Relaxed structures: SnSi

Films of SnSi were cut with (001) or (100) faces. Hydrogen caps every broken bond. Indices refer to the conventional cell of the ordered crystal (Pmma). The in-plane lattice was held at the bulk's, and all atoms relaxed.

The (001) surface of SnSi (Pmma), 12.2 Å film, hydrogen-capped, relaxed in PBE (Quantum ESPRESSO):
12
Lattice="4.2878 0 0 0 4.204 0 0 0 25.6803" pbc="T T F"
H 0.778 0 6.617
H 3.51 0 6.617
Sn 2.144 0 7.664
Sn 2.144 2.102 9.463
Si 0 2.102 10.96
Si 0 0 12.22
Si 2.144 0 13.46
Si 2.144 2.102 14.721
Sn 0 2.102 16.217
Sn 0 0 18.017
H 1.366 0 19.063
H 2.922 0 19.063
